Relaxed structures: C6Br4O6Ru2

Shear strain was applied to C6Br4O6Ru2 between [100] and [010]. The strain is the decrease of the right angle between them, in hundredths of a radian. Indices refer to the conventional cell of the ordered crystal (C2/m). Only the atoms relaxed in the strained cells.

C6Br4O6Ru2 (C2/m), relaxed in HSE06+D3 (VASP):
{"group": "C2/m", "cell": {"a": 10.8, "b": 7.495, "c": 9.443, "beta": 106.92}, "sites": [["Br", "4g", 0, 0.2335, 0], ["Br", "4i", 0.1688, 0, 0.7725], ["C", "4i", 0.2363, 0, 0.2011], ["C", "8j", 0.0937, 0.1829, 0.3518], ["O", "4i", 0.1577, 0.5, 0.7955], ["O", "8j", 0.1098, 0.2967, 0.435], ["Ru", "4i", 0.0618, 0, 0.2091]]}

C6Br4O6Ru2 (C2/m), relaxed in rVV10 (our DFT code):
{"group": "C2/m", "cell": {"a": 10.511, "b": 7.376, "c": 9.365, "beta": 107.22}, "sites": [["Br", "4g", 0, 0.2428, 0], ["Br", "4i", 0.1797, 0, 0.7723], ["C", "4i", 0.2462, 0, 0.2084], ["C", "8j", 0.096, 0.1889, 0.3601], ["O", "4i", 0.1438, 0.5, 0.7881], ["O", "8j", 0.1112, 0.306, 0.4441], ["Ru", "4i", 0.0648, 0, 0.2156]]}

C6Br4O6Ru2 (C2/m), relaxed in r2SCAN+rVV10 (our DFT code):
{"group": "C2/m", "cell": {"a": 10.514, "b": 7.353, "c": 9.212, "beta": 107.3}, "sites": [["Br", "4g", 0, 0.2401, 0], ["Br", "4i", 0.1757, 0, 0.7708], ["C", "4i", 0.2439, 0, 0.209], ["C", "8j", 0.0964, 0.1873, 0.3606], ["O", "4i", 0.1469, 0.5, 0.7861], ["O", "8j", 0.112, 0.3045, 0.4445], ["Ru", "4i", 0.0645, 0, 0.2154]]}

C6Br4O6Ru2 (C2/m), +1.2% shear strain between [100] and [010], relaxed in HSE06+D3 (VASP):
{"group": "P-1", "cell": {"a": 6.533, "b": 6.607, "c": 9.448, "alpha": 76.15, "beta": 76.23, "gamma": 69.58}, "sites": [["Br", "2i", 0.1701, 0.168, 0.2275], ["Br", "2i", 0.2346, 0.7678, 0.9998], ["C", "2i", 0.0902, 0.7239, 0.3516], ["C", "2i", 0.2365, 0.2361, 0.7991], ["C", "2i", 0.2768, 0.9116, 0.6485], ["O", "2i", 0.1877, 0.5941, 0.4348], ["O", "2i", 0.3421, 0.3427, 0.7958], ["O", "2i", 0.4067, 0.8142, 0.5654], ["Ru", "2i", 0.0615, 0.062, 0.791]]}

C6Br4O6Ru2 (C2/m), +1.2% shear strain between [100] and [010], relaxed in rVV10 (our DFT code):
{"group": "P-1", "cell": {"a": 6.384, "b": 6.456, "c": 9.365, "alpha": 75.95, "beta": 76.03, "gamma": 70.11}, "sites": [["Br", "2i", 0.1802, 0.1791, 0.2277], ["Br", "2i", 0.2437, 0.758, 0.0003], ["C", "2i", 0.0927, 0.7164, 0.3604], ["C", "2i", 0.247, 0.2455, 0.7915], ["C", "2i", 0.2861, 0.9069, 0.6402], ["O", "2i", 0.1945, 0.5842, 0.4447], ["O", "2i", 0.3562, 0.3563, 0.7879], ["O", "2i", 0.4187, 0.805, 0.5564], ["Ru", "2i", 0.0652, 0.0644, 0.7845]]}

C6Br4O6Ru2 (C2/m), +1.2% shear strain between [100] and [010], relaxed in r2SCAN+D3(BJ) (our DFT code):
{"group": "P-1", "cell": {"a": 6.421, "b": 6.494, "c": 9.287, "alpha": 75.92, "beta": 76.0, "gamma": 69.86}, "sites": [["Br", "2i", 0.1754, 0.1732, 0.2289], ["Br", "2i", 0.2397, 0.7622, 0], ["C", "2i", 0.0907, 0.7189, 0.3584], ["C", "2i", 0.2423, 0.2412, 0.7929], ["C", "2i", 0.2822, 0.9103, 0.6417], ["O", "2i", 0.1911, 0.5871, 0.4421], ["O", "2i", 0.3499, 0.35, 0.7886], ["O", "2i", 0.4141, 0.81, 0.5582], ["Ru", "2i", 0.0639, 0.0638, 0.7859]]}

C6Br4O6Ru2 (C2/m), +2.4% shear strain between [100] and [010], relaxed in HSE06+D3 (VASP):
{"group": "P-1", "cell": {"a": 6.496, "b": 6.644, "c": 9.448, "alpha": 76.11, "beta": 76.27, "gamma": 69.58}, "sites": [["Br", "2i", 0.1714, 0.1666, 0.2277], ["Br", "2i", 0.2359, 0.769, 0.9992], ["C", "2i", 0.092, 0.7233, 0.3513], ["C", "2i", 0.2364, 0.2364, 0.799], ["C", "2i", 0.2762, 0.9133, 0.6481], ["O", "2i", 0.1898, 0.5934, 0.4344], ["O", "2i", 0.3416, 0.3433, 0.7955], ["O", "2i", 0.4059, 0.8161, 0.5649], ["Ru", "2i", 0.0608, 0.0628, 0.791]]}

C6Br4O6Ru2 (C2/m), +2.4% shear strain between [100] and [010], relaxed in rVV10 (our DFT code):
{"group": "P-1", "cell": {"a": 6.348, "b": 6.492, "c": 9.365, "alpha": 75.91, "beta": 76.07, "gamma": 70.1}, "sites": [["Br", "2i", 0.1807, 0.1786, 0.2277], ["Br", "2i", 0.2446, 0.7589, 0.0006], ["C", "2i", 0.0925, 0.7177, 0.3608], ["C", "2i", 0.2479, 0.2447, 0.7915], ["C", "2i", 0.2875, 0.9067, 0.6405], ["O", "2i", 0.1943, 0.5858, 0.4453], ["O", "2i", 0.3562, 0.3562, 0.7879], ["O", "2i", 0.4202, 0.8048, 0.5569], ["Ru", "2i", 0.0657, 0.0639, 0.7844]]}

C6Br4O6Ru2 (C2/m), +2.4% shear strain between [100] and [010], relaxed in r2SCAN+D3(BJ) (our DFT code):
{"group": "P-1", "cell": {"a": 6.385, "b": 6.53, "c": 9.287, "alpha": 75.87, "beta": 76.04, "gamma": 69.85}, "sites": [["Br", "2i", 0.176, 0.1726, 0.2289], ["Br", "2i", 0.2404, 0.763, 0.0004], ["C", "2i", 0.0902, 0.7205, 0.3589], ["C", "2i", 0.2434, 0.2402, 0.7928], ["C", "2i", 0.2839, 0.9098, 0.6422], ["O", "2i", 0.1905, 0.589, 0.4428], ["O", "2i", 0.3504, 0.3497, 0.7885], ["O", "2i", 0.4161, 0.8094, 0.5589], ["Ru", "2i", 0.0645, 0.0633, 0.7859]]}

C6Br4O6Ru2 (C2/m), +3.6% shear strain between [100] and [010], relaxed in HSE06+D3 (VASP):
{"group": "P-1", "cell": {"a": 6.459, "b": 6.681, "c": 9.448, "alpha": 76.07, "beta": 76.31, "gamma": 69.57}, "sites": [["Br", "2i", 0.171, 0.1669, 0.2276], ["Br", "2i", 0.2365, 0.7696, 0.0004], ["C", "2i", 0.0896, 0.7266, 0.3524], ["C", "2i", 0.2383, 0.2345, 0.7989], ["C", "2i", 0.2796, 0.9111, 0.6491], ["O", "2i", 0.1869, 0.5976, 0.4362], ["O", "2i", 0.3429, 0.3421, 0.7954], ["O", "2i", 0.4101, 0.8136, 0.5665], ["Ru", "2i", 0.0625, 0.0612, 0.791]]}

C6Br4O6Ru2 (C2/m), +3.6% shear strain between [100] and [010], relaxed in rVV10 (our DFT code):
{"group": "P-1", "cell": {"a": 6.311, "b": 6.529, "c": 9.365, "alpha": 75.87, "beta": 76.11, "gamma": 70.1}, "sites": [["Br", "2i", 0.1811, 0.1784, 0.2273], ["Br", "2i", 0.2454, 0.7598, 0.001], ["C", "2i", 0.0921, 0.7193, 0.3612], ["C", "2i", 0.2487, 0.2438, 0.7914], ["C", "2i", 0.2891, 0.9062, 0.6409], ["O", "2i", 0.1938, 0.5876, 0.446], ["O", "2i", 0.3563, 0.3561, 0.7877], ["O", "2i", 0.4222, 0.8042, 0.5576], ["Ru", "2i", 0.0663, 0.0633, 0.7844]]}

C6Br4O6Ru2 (C2/m), +3.6% shear strain between [100] and [010], relaxed in r2SCAN+D3(BJ) (our DFT code):
{"group": "P-1", "cell": {"a": 6.348, "b": 6.566, "c": 9.287, "alpha": 75.83, "beta": 76.07, "gamma": 69.84}, "sites": [["Br", "2i", 0.1768, 0.1718, 0.2288], ["Br", "2i", 0.2412, 0.7637, 0.0008], ["C", "2i", 0.0897, 0.7221, 0.3593], ["C", "2i", 0.2445, 0.2391, 0.7927], ["C", "2i", 0.2855, 0.9093, 0.6425], ["O", "2i", 0.1899, 0.5909, 0.4435], ["O", "2i", 0.3507, 0.3493, 0.7883], ["O", "2i", 0.4179, 0.8089, 0.5595], ["Ru", "2i", 0.0652, 0.0626, 0.7858]]}

C6Br4O6Ru2 (C2/m), +3.6% shear strain between [100] and [010], relaxed in r2SCAN+rVV10 (our DFT code):
{"group": "P-1", "cell": {"a": 6.308, "b": 6.525, "c": 9.21, "alpha": 75.76, "beta": 76.01, "gamma": 69.93}, "sites": [["Br", "2i", 0.1782, 0.1731, 0.2293], ["Br", "2i", 0.2424, 0.7623, 0.0007], ["C", "2i", 0.0905, 0.7199, 0.3617], ["C", "2i", 0.2465, 0.2412, 0.7908], ["C", "2i", 0.2872, 0.9087, 0.6402], ["O", "2i", 0.192, 0.5876, 0.4461], ["O", "2i", 0.3535, 0.3525, 0.7857], ["O", "2i", 0.4205, 0.807, 0.5568], ["Ru", "2i", 0.0657, 0.0634, 0.7845]]}
